Crystal record: ScIn2Ga4AlAs8 (Pm)

ScIn2Ga4AlAs8 was modelled from In3Ga4AlN8 (Pm; itself made from GaN by substitution) by replacing N by As, then replacing 33.3% of the In by Sc in an ordered pattern.

HSE06: hybrid DFT (VASP), gave the structure
r2SCAN: meta-GGA DFT (VASP), relaxed for itself

Computing times, on virtual CPUs of a shared AMD EPYC server
Method | k-points | One run
HSE06 (VASP) | 3×4×1 | 7 min on 16 CPUs
r2SCAN (VASP) | 4×7×2 | 4 min on 4 CPUs
SCAN (VASP) | 4×7×2 | 10 min on 2 CPUs
mTASK (VASP) | 4×7×2 | 59 min on 1 CPU
M06-HF (VASP) | 2×4×1 | 12 min on 12 CPUs
G0W0@r2SCAN (VASP) | 2×4×1 | 23 min on 8 CPUs
evGW@r2SCAN (VASP) | 2×3×1 | 12 min on 16 CPUs
One run is the wall time to compute the 16-atom cell from scratch, at fixed geometry with those k-points, plus any analysis of its bands, orbitals and charges, which differs between methods. Semilocal runs correct the energies, forces and stresses of HSE06 (VASP) for a coarse k-mesh, and a single run's time leaves them out.

The HSE06 k-mesh is coarse, which can put its gap about 0.05 eV off.

The crystal is monoclinic (Pm). Its primitive cell in fractional coordinates:
a, b, c = 6.804, 4.112, 14.28 Å; α, β, γ = 90°, 90.14°, 90°
As 0.1107 0 0.8316
As 0.6375 0.5 0.9156
As 0.1351 0.5 0.5836
As 0.6363 0 0.6562
As 0.1087 0 0.3343
As 0.6372 0.5 0.4259
As 0.1072 0.5 0.083
As 0.6358 0 0.1702
Al 0.5056 0.5 0.5831
Ga 0.9967 0.5 0.9154
Ga 0.0023 0 0.6631
Ga 0.0004 0.5 0.4198
Ga 0.996 0 0.1672
Sc 0.5013 0 0.8281
In 0.496 0 0.3389
In 0.4933 0.5 0.084

Property | HSE06 | r2SCAN
Band gap (eV) | 0.90 | 0.53
Formation energy (eV/atom) | −0.496 | −0.492
Volume per atom (Å³) | 24.97 | 24.94

In HSE06 the gap is direct; the valence edge is mainly As p; the conduction edge is mainly Ga s and As s. evGW@r2SCAN tends to overestimate gaps. The self-consistent evGW@r2SCAN in the program VASP gives a band gap of 1.04 eV. M06-HF typically makes a semiconductor's gap 4.5 eV too wide. The hybrid M06-HF in the program VASP disagrees on the band gap, giving 5.49 eV. LDA in the program GPAW disagrees on the band gap, giving 0.02 eV. The tight-binding model GFN1-xTB has no result, as it failed a test of convergence.

At 0 K, the machine-learned potential PET-OMat-S finds no imaginary vibration in a supercell of 64 atoms.